Computed properties of CoPtH6 (R-3)

This crystal was derived from CoPtF6 (R-3) by replacing F by H.

We optimised the atoms and lattice with plane-wave r2SCAN in our DFT code, keeping the symmetry. For comparison we relaxed it with the hybrid HSE06 (our DFT code) and PBEsol (our DFT code).

Computing times, on virtual CPUs of a shared AMD EPYC server
Method | k-points | One run
r2SCAN (our DFT code) | 8×8×8 | 61 s on 1 CPU
r2SCAN (VASP) | 8×8×8 | not given
PBEsol (our DFT code) | 8×8×8 | 52 s on 1 CPU
revTPSS (VASP) | 8×8×8 | not given
mTASK (VASP) | 8×8×8 | not given
HSE06 (our DFT code) | 8×8×8 | 69 s on 4 CPUs
RPA@PBEsol (VASP) | n/a | not given
PBEsol+DMFT (w2dynamics) | 10×10×10 | not given
One run is the wall time to compute the 8-atom cell from scratch, at fixed geometry with those k-points, plus any analysis of its bands, orbitals and charges, which differs between methods. The RPA's time for a cell covers about twenty starts of its program, on the primitive cell and several k-meshes, which count as one run. DMFT's k-points and times are for primitive cells, which can have fewer atoms, and one run covers its bands and all the iterations of its loop.

A machine-learned potential finds that this structure, once disturbed, distorts and gains at least 30 meV per atom. r2SCAN tends to overstate a metal's moments. HSE06 tends to make a metal's bands too wide and its moments too large, so a GGA is often nearer to measurement. Bulk CoPtH6 was computed with parallel spins. At its relaxed geometry under PBEsol, one antiparallel start ends within 15 meV per magnetic atom, so the true order is left open. That test may not hold for r2SCAN, which finds much larger moments.

The crystal is trigonal (R-3). Its primitive cell in fractional coordinates:
a, b, c = 4.398, 4.398, 4.398 Å; α, β, γ = 57.76°, 57.76°, 57.76°
H 0.1002 0.397 0.7484
H 0.8998 0.603 0.2516
H 0.397 0.7484 0.1002
H 0.603 0.2516 0.8998
H 0.7484 0.1002 0.397
H 0.2516 0.8998 0.603
Co 0 0 0
Pt 0.5 0.5 0.5

At 0 K, PBEsol finds it unstable, with imaginary vibration at the zone centre (down to 159i cm⁻¹). In r2SCAN it is unstable against its elements. The RPA's numerical error is about 5 meV per atom in a crystal with a clear gap and 15 in one without (40 in a magnetic metal), or at times three times that, so it doesn't resolve smaller differences. Its formation energies count from magnetic elements whose own energies can be 0.1 to 0.2 eV per atom off. In RPA@PBEsol (VASP), at the r2SCAN geometry and so with some strain energy, this crystal's formation energy from the elements is 0.297 eV/atom.

Formation energy (eV/atom): r2SCAN gives 0.133, HSE06 gives 0.085, PBEsol gives 0.114
Spin moment per atom (μB): r2SCAN gives 0.12, HSE06 gives 0.12, PBEsol gives 0.11
Volume per atom (Å³): r2SCAN gives 7.13, HSE06 gives 7.23, PBEsol gives 6.55
Bulk modulus (GPa): r2SCAN gives 56, HSE06 gives 49, PBEsol gives 70

It has no band gap in r2SCAN. It has none in HSE06 either. OptB86b-vdW+U in the program VASP disagrees on the spin moment per atom, giving 0.30 μB. Dynamical mean-field theory (PBEsol+DMFT in w2dynamics; U = 8.1 eV and J = 0.88 eV on Co d) describes the paramagnet at 600 K. Such results depend on U and J. The paramagnet is a metal whose quasiparticles are damped, so its mass enhancement is rough. It has a mass enhancement of 2.1 and no large unscreened d moment.